Relaxed structures: MnCoGe

In MnCoGe, every Mn atom was replaced by Cr or Ni. Each began in the structure of MnCoGe, and the atoms and the lattice relaxed within its symmetry.

NiCoGe (P63/mmc), unstable to distortion according to a learned potential, relaxed in PBEsol (VASP):
{"group": "P6_3/mmc", "cell": {"a": 3.966, "c": 4.961}, "sites": [["Co", "2d", "1/3", "2/3", 0.75], ["Ge", "2c", "1/3", "2/3", 0.25], ["Ni", "2a", 0, 0, 0]]}
